Computed properties of Ti2VSn (Cmcm)

This crystal was modelled from Ti2NbSn (Cmcm) by replacing Nb by V.

How was it computed?
We optimised the atoms and lattice with plane-wave r2SCAN in VASP, keeping the symmetry. For comparison we relaxed it with PBEsol (VASP) and the machine-learned potential MACE-MPA-0.

Computing times, on virtual CPUs of a shared Intel Xeon server
Method | k-points | One run
r2SCAN (VASP) | 8×8×9 | not given
r2SCAN (GPAW) | 8×8×9 | 11 min on 8 CPUs
PBEsol (VASP) | 8×8×9 | not given
MACE-MPA-0 | n/a | under 1 s on 1 CPU
One run is the wall time to compute the 8-atom cell from scratch, at fixed geometry with those k-points, plus any analysis of its bands, orbitals and charges, which differs between methods.

The density of states is a broadened average over interpolated bands, and can be 20% or more from the value at the Fermi level itself.

Where are the atoms?
data_Ti2VSn
_symmetry_space_group_name_H-M 'Cmcm'
_symmetry_Int_Tables_number 63
_cell_length_a 6.129
_cell_length_b 9.584
_cell_length_c 4.615
_cell_angle_alpha 90
_cell_angle_beta 90
_cell_angle_gamma 90
loop_
_atom_site_label
_atom_site_fract_x
_atom_site_fract_y
_atom_site_fract_z
Ti1 0.2549 0.4003 0.25
V1 0 0.1323 0.25
Sn1 0 0.6587 0.25

What does the calculation predict?
Method | Formation energy (eV/atom) | Volume per atom (Å³) | Bulk modulus (GPa) | Density of states at E_F (states/eV per atom)
r2SCAN | −0.268 | 16.94 | n/a | 0.96
PBEsol | −0.279 | 16.47 | n/a | 1.02
MACE-MPA-0 | −0.215 | 16.92 | 114 | n/a

It has no band gap in r2SCAN, and the states at the Fermi level are mainly Ti d and V d.

What is known of its stability?
At 0 K, MACE-MPA-0 finds no imaginary vibration in a supercell of 64 atoms.